Relaxed structures: TiTaNbRu3

Biaxial strain was applied to TiTaNbRu3 in the (010) plane. Positive strain is tensile. Indices refer to the conventional cell of the ordered crystal (Amm2). The atoms and the rest of the lattice relaxed, so that the only stress is the imposed one.

TiTaNbRu3 (Amm2), unstable to distortion according to a learned potential, relaxed in PBEsol (VASP):
{"group": "Amm2", "cell": {"a": 3.04, "b": 4.4, "c": 13.467}, "sites": [["Nb", "2b", 0.5, 0, 0.4972], ["Ru", "2a", 0, 0, 0.0105], ["Ru", "2a", 0, 0, 0.3222], ["Ru", "2a", 0, 0, 0.6674], ["Ta", "2b", 0.5, 0, 0.8364], ["Ti", "2b", 0.5, 0, 0.1663]]}

TiTaNbRu3 (Amm2), -1.2% biaxial strain in the (010) plane, relaxed in r2SCAN (VASP):
{"group": "Amm2", "cell": {"a": 3.026, "b": 4.475, "c": 13.422}, "sites": [["Nb", "2b", 0.5, 0, 0.4975], ["Ru", "2a", 0, 0, 0.0098], ["Ru", "2a", 0, 0, 0.3227], ["Ru", "2a", 0, 0, 0.6676], ["Ta", "2b", 0.5, 0, 0.8361], ["Ti", "2b", 0.5, 0, 0.1663]]}

TiTaNbRu3 (Amm2), -1.2% biaxial strain in the (010) plane, relaxed in PBEsol (VASP):
{"group": "Amm2", "cell": {"a": 3.003, "b": 4.454, "c": 13.305}, "sites": [["Nb", "2b", 0.5, 0, 0.4972], ["Ru", "2a", 0, 0, 0.01], ["Ru", "2a", 0, 0, 0.3226], ["Ru", "2a", 0, 0, 0.6674], ["Ta", "2b", 0.5, 0, 0.8365], ["Ti", "2b", 0.5, 0, 0.1663]]}

TiTaNbRu3 (Amm2), -2.4% biaxial strain in the (010) plane, relaxed in r2SCAN (VASP):
{"group": "Amm2", "cell": {"a": 2.99, "b": 4.535, "c": 13.259}, "sites": [["Nb", "2b", 0.5, 0, 0.4977], ["Ru", "2a", 0, 0, 0.0091], ["Ru", "2a", 0, 0, 0.3233], ["Ru", "2a", 0, 0, 0.6676], ["Ta", "2b", 0.5, 0, 0.836], ["Ti", "2b", 0.5, 0, 0.1663]]}

TiTaNbRu3 (Amm2), -2.4% biaxial strain in the (010) plane, relaxed in PBEsol (VASP):
{"group": "Amm2", "cell": {"a": 2.967, "b": 4.515, "c": 13.144}, "sites": [["Nb", "2b", 0.5, 0, 0.4974], ["Ru", "2a", 0, 0, 0.0094], ["Ru", "2a", 0, 0, 0.3232], ["Ru", "2a", 0, 0, 0.6674], ["Ta", "2b", 0.5, 0, 0.8363], ["Ti", "2b", 0.5, 0, 0.1663]]}

TiTaNbRu3 (Amm2), -3.6% biaxial strain in the (010) plane, relaxed in r2SCAN (VASP):
{"group": "Amm2", "cell": {"a": 2.953, "b": 4.6, "c": 13.096}, "sites": [["Nb", "2b", 0.5, 0, 0.4979], ["Ru", "2a", 0, 0, 0.0083], ["Ru", "2a", 0, 0, 0.3241], ["Ru", "2a", 0, 0, 0.6676], ["Ta", "2b", 0.5, 0, 0.8358], ["Ti", "2b", 0.5, 0, 0.1663]]}

TiTaNbRu3 (Amm2), -3.6% biaxial strain in the (010) plane, relaxed in PBEsol (VASP):
{"group": "Amm2", "cell": {"a": 2.931, "b": 4.576, "c": 12.982}, "sites": [["Nb", "2b", 0.5, 0, 0.4974], ["Ru", "2a", 0, 0, 0.009], ["Ru", "2a", 0, 0, 0.3236], ["Ru", "2a", 0, 0, 0.6673], ["Ta", "2b", 0.5, 0, 0.8362], ["Ti", "2b", 0.5, 0, 0.1664]]}

TiTaNbRu3 (Amm2), -3.6% biaxial strain in the (010) plane, other dimensions held, relaxed in r2SCAN (VASP):
{"group": "Amm2", "cell": {"a": 2.953, "b": 4.421, "c": 13.096}, "sites": [["Nb", "2b", 0.5, 0, 0.4972], ["Ru", "2a", 0, 0, 0.0097], ["Ru", "2a", 0, 0, 0.323], ["Ru", "2a", 0, 0, 0.6673], ["Ta", "2b", 0.5, 0, 0.8365], ["Ti", "2b", 0.5, 0, 0.1663]]}

TiTaNbRu3 (Amm2), -3.6% biaxial strain in the (010) plane, other dimensions held, relaxed in PBEsol (VASP):
{"group": "Amm2", "cell": {"a": 2.931, "b": 4.4, "c": 12.982}, "sites": [["Nb", "2b", 0.5, 0, 0.4968], ["Ru", "2a", 0, 0, 0.0101], ["Ru", "2a", 0, 0, 0.3227], ["Ru", "2a", 0, 0, 0.6672], ["Ta", "2b", 0.5, 0, 0.8369], ["Ti", "2b", 0.5, 0, 0.1663]]}
